Relaxed structures: PdNi5Se8

One point defect at a time was put into PdNi5Se8: Se-on-Ni antisite (6-fold site); Pd-on-Se antisite (next to 4 Ni); Se interstitial. The perfect cell has 28 atoms. Its lattice was held, and the atoms relaxed.

PdNi5Se8 (I-4m2), relaxed in r2SCAN:
{"group": "I-4m2", "cell": {"a": 7.103, "c": 10.044}, "sites": [["Ni", "2a", 0, 0, 0], ["Ni", "8i", 0, 0.2507, 0.6254], ["Pd", "2c", 0, 0.5, 0.25], ["Se", "8i", 0, 0.2223, 0.3888], ["Se", "8i", 0, 0.2672, 0.8665]]}

PdNi5Se8 (started in I-4m2), relaxed in PBEsol:
{"group": "F-43m", "cell": {"a": 9.95}, "sites": [["Ni", "4a", 0, 0, 0], ["Ni", "16e", 0.1257, 0.1257, 0.3743], ["Pd", "4d", 0.25, 0.25, 0.75], ["Se", "16e", 0.1109, 0.1109, 0.6109], ["Se", "16e", 0.1338, 0.1338, 0.1338]]}

A neutral Se-on-Ni antisite (6-fold site) in PdNi5Se8 (I-4m2), 28-atom cell, relaxed in r2SCAN:
28
Lattice="5.0222 -5.0222 0 5.0222 5.0222 0 0 0 10.0445" pbc="T T T"
Ni 4.993 4.993 0.058
Se 6.136 -1.096 1.132
Se 3.926 1.113 1.132
Ni 3.767 -1.255 1.266
Ni 6.283 1.26 1.257
Se 8.685 1.349 1.332
Se 6.371 3.663 1.332
Pd 2.537 2.537 2.468
Se 6.371 1.349 3.636
Se 3.687 -1.335 3.668
Se 1.087 1.087 3.705
Ni 8.766 1.255 3.725
Ni 6.277 3.744 3.725
Se 3.9 3.9 3.882
Ni 5.041 0.019 4.938
Se 8.734 1.093 6.104
Se 6.115 3.712 6.104
Se 1.257 1.257 6.287
Ni 3.756 3.756 6.274
Se 6.372 -1.159 6.377
Se 3.863 1.35 6.377
Pd 2.517 -2.505 7.626
Se 3.684 3.684 8.725
Ni 6.289 -1.242 8.822
Ni 3.78 1.266 8.822
Se 1.354 1.354 8.913
Se 3.916 -1.106 8.952
Se 6.137 1.114 8.96

A neutral Se-on-Ni antisite (6-fold site) in PdNi5Se8 (I-4m2), 28-atom cell, relaxed in PBEsol:
28
Lattice="4.9751 -4.9751 0 4.9751 4.9751 0 0 0 9.9501" pbc="T T T"
Ni 4.942 4.942 0.06
Se 6.074 -1.086 1.115
Se 3.889 1.099 1.115
Ni 6.226 1.251 1.246
Ni 3.727 -1.248 1.258
Se 8.601 1.339 1.324
Se 6.314 3.626 1.324
Pd 2.517 2.517 2.443
Se 3.652 -1.324 3.632
Se 6.318 1.343 3.602
Se 1.076 1.076 3.665
Ni 8.687 1.25 3.693
Ni 6.225 3.712 3.693
Se 3.869 3.869 3.849
Ni 4.997 0.022 4.89
Se 8.646 1.078 6.044
Se 6.053 3.671 6.044
Se 1.248 1.248 6.232
Ni 3.718 3.718 6.221
Se 6.317 -1.142 6.322
Se 3.833 1.341 6.322
Pd 2.491 -2.485 7.554
Se 3.646 3.646 8.64
Ni 6.231 -1.24 8.73
Ni 3.735 1.256 8.73
Se 1.343 1.343 8.835
Se 3.879 -1.096 8.871
Se 6.072 1.097 8.873

A neutral Pd-on-Se antisite (next to 4 Ni) in PdNi5Se8 (I-4m2), 28-atom cell, relaxed in r2SCAN:
28
Lattice="5.0222 -5.0222 0 5.0222 5.0222 0 0 0 10.0445" pbc="T T T"
Ni 0.198 0.198 0.171
Se 6.182 -1.102 1.057
Se 3.92 1.16 1.057
Ni 3.782 -1.24 1.251
Ni 6.285 1.263 1.262
Se 3.685 -3.663 1.352
Se 1.359 -1.337 1.352
Pd 2.468 2.468 2.495
Se 3.674 -1.348 3.686
Se 6.351 1.329 3.684
Ni 8.77 1.239 3.781
Ni 6.261 3.747 3.781
Se 3.879 3.879 3.85
Se 1.095 1.095 3.92
Ni 5.013 -0.01 5.032
Se 8.921 1.05 6.181
Ni 3.716 3.716 6.207
Se 6.072 3.898 6.181
Ni 1.258 1.258 6.285
Se 6.374 -1.348 6.383
Se 3.674 1.352 6.383
Pd 7.521 2.499 7.495
Ni 6.22 -1.265 8.742
Ni 3.758 1.198 8.742
Se 1.394 1.394 8.696
Pd 3.73 3.73 8.735
Se 3.862 -1.161 8.919
Se 6.133 1.11 8.921

A neutral Pd-on-Se antisite (next to 4 Ni) in PdNi5Se8 (I-4m2), 28-atom cell, relaxed in PBEsol:
28
Lattice="4.9751 -4.9751 0 4.9751 4.9751 0 0 0 9.9501" pbc="T T T"
Ni 0.193 0.193 0.165
Se 6.128 -1.086 1.042
Se 3.889 1.153 1.042
Ni 3.751 -1.224 1.243
Se 3.65 -3.621 1.347
Se 1.354 -1.325 1.347
Ni 6.233 1.258 1.26
Pd 2.442 2.442 2.469
Se 3.635 -1.34 3.646
Se 6.294 1.319 3.649
Ni 8.682 1.229 3.748
Ni 6.204 3.707 3.748
Se 3.841 3.841 3.82
Se 1.081 1.081 3.886
Ni 4.965 -0.01 4.979
Se 8.836 1.032 6.125
Ni 3.669 3.669 6.148
Se 6.007 3.861 6.125
Ni 1.247 1.247 6.225
Se 6.308 -1.34 6.318
Se 3.635 1.333 6.318
Pd 7.449 2.473 7.432
Se 1.383 1.383 8.608
Ni 6.166 -1.255 8.65
Ni 3.72 1.191 8.65
Pd 3.704 3.704 8.656
Se 3.835 -1.141 8.835
Se 6.074 1.099 8.844

A neutral Se interstitial in PdNi5Se8 (I-4m2), 28-atom cell, relaxed in r2SCAN:
29
Lattice="5.0222 -5.0222 0 5.0222 5.0222 0 0 0 10.0445" pbc="T T T"
Se 6.219 -1.122 1.105
Se 3.966 1.152 1.118
Ni 3.833 -1.231 1.225
Ni 6.365 1.29 1.249
Se 3.772 -3.67 1.331
Se 1.406 -1.313 1.352
Pd 1.509 1.402 1.374
Se 3.664 -1.356 3.651
Se 6.444 -1.328 3.701
Se 6.443 1.426 3.656
Ni 3.83 -3.777 3.795
Ni 1.32 -1.258 3.787
Se 1.178 1.074 3.857
Se 4.013 3.893 3.891
Ni 5.106 -0.016 5.01
Se 1.214 -1.114 6.132
Se 4.01 -3.907 6.169
Ni 1.348 1.236 6.297
Ni 3.872 3.763 6.279
Se 6.458 -1.374 6.435
Se 3.768 1.324 6.365
Pd 2.601 -2.516 7.534
Se 1.426 1.344 8.745
Se 3.731 3.644 8.68
Ni 6.354 -1.246 8.787
Ni 3.882 1.234 8.786
Se 4.002 -1.125 8.919
Se 6.249 1.116 8.949
Ni 5.016 4.967 9.976

A neutral Se interstitial in PdNi5Se8 (I-4m2), 28-atom cell, relaxed in PBEsol:
29
Lattice="4.9751 -4.9751 0 4.9751 4.9751 0 0 0 9.9501" pbc="T T T"
Se 6.159 -1.098 1.077
Se 3.933 1.147 1.109
Ni 3.795 -1.216 1.213
Ni 6.311 1.289 1.241
Se 3.738 -3.625 1.329
Se 1.396 -1.297 1.349
Pd 1.502 1.408 1.375
Se 3.633 -1.352 3.612
Se 6.382 -1.337 3.648
Se 6.382 1.399 3.621
Ni 3.788 -3.747 3.762
Ni 1.312 -1.266 3.753
Se 1.164 1.047 3.832
Se 3.971 3.848 3.847
Ni 5.046 -0.013 4.977
Se 3.975 -3.878 6.108
Se 1.199 -1.107 6.074
Ni 1.339 1.225 6.245
Ni 3.83 3.722 6.218
Se 3.727 1.315 6.312
Se 6.398 -1.364 6.371
Pd 2.581 -2.491 7.459
Se 3.694 3.61 8.591
Ni 6.297 -1.229 8.691
Ni 3.844 1.231 8.7
Se 1.416 1.338 8.661
Se 3.964 -1.107 8.836
Se 6.192 1.113 8.866
Ni 4.97 4.923 9.887
